Relaxed structures: MoNi

Films of MoNi were cut with (001), (100), (110) or (101) faces. Each has the bulk's composition, and bare surfaces. Indices refer to the conventional cell of the ordered crystal (P4/nmm). On the tetragonal axes of the simpler crystal in which Ni and Mo aren't told apart, (001) is of the type {001}, (100) is of the type {100}, (110) is of the type {110} and (101) is of the type {201}. The in-plane lattice was held at the bulk's, and all atoms relaxed.

The (001) surface of MoNi (P4/nmm), 10.9 Å film, relaxed in PBE (Quantum ESPRESSO):
8
Lattice="3.1397 0 0 0 3.1397 0 0 0 22.3491" pbc="T T F"
Mo 1.57 0 6.569
Ni 0 1.57 7.819
Ni 1.57 0 9.018
Mo 0 1.57 10.446
Mo 1.57 0 11.904
Ni 0 1.57 13.332
Ni 1.57 0 14.53
Mo 0 1.57 15.78

The (100) surface of MoNi (P4/nmm), 11.0 Å film, relaxed in PBE (Quantum ESPRESSO):
14
Lattice="3.1397 0 0 0 5.4306 0 0 0 22.4275" pbc="T T F"
Ni 1.57 0.56 6.664
Mo 1.57 3.353 6.652
Mo 0 1.966 7.973
Ni 0 4.798 8.114
Ni 1.57 0.664 9.671
Mo 1.57 3.532 9.697
Mo 0 2.035 11.214
Ni 0 4.893 11.214
Mo 1.57 3.532 12.731
Ni 1.57 0.664 12.757
Ni 0 4.798 14.314
Mo 0 1.966 14.454
Ni 1.57 0.56 15.764
Mo 1.57 3.353 15.775

The (110) surface of MoNi (P4/nmm), 11.1 Å film, relaxed in PBE (Quantum ESPRESSO):
20
Lattice="5.4306 0 0 0 4.4402 0 0 0 21.8884" pbc="T T F"
Ni 0.65 1.11 6.583
Mo 3.452 1.11 6.571
Mo 1.978 3.33 6.571
Ni 4.78 3.33 6.583
Mo 1.964 1.11 8.703
Ni 4.802 1.11 8.712
Ni 0.629 3.33 8.712
Mo 3.467 3.33 8.703
Ni 0.601 1.11 10.944
Mo 3.473 1.11 10.944
Mo 1.957 3.33 10.944
Ni 4.829 3.33 10.944
Mo 1.964 1.11 13.186
Ni 4.802 1.11 13.177
Ni 0.629 3.33 13.177
Mo 3.467 3.33 13.186
Ni 0.65 1.11 15.306
Mo 3.452 1.11 15.317
Mo 1.978 3.33 15.317
Ni 4.78 3.33 15.306

The (101) surface of MoNi (P4/nmm), 10.9 Å film, relaxed in PBE (Quantum ESPRESSO):
16
Lattice="6.2728 0 0 0 3.1397 0 0 0 23.1388" pbc="T T F"
Ni 4.01 1.57 6.693
Mo 2.07 0 7.243
Mo 0.156 1.57 7.7
Ni 4.418 0 8.521
Ni 2.556 1.57 9.27
Mo 0.602 0 9.904
Mo 4.819 1.57 10.474
Ni 2.876 0 11.217
Ni 1.028 1.57 11.922
Mo 5.358 0 12.664
Mo 3.302 1.57 13.234
Ni 1.348 0 13.869
Ni 5.76 1.57 14.617
Mo 3.748 0 15.439
Mo 1.834 1.57 15.896
Ni 6.167 0 16.446
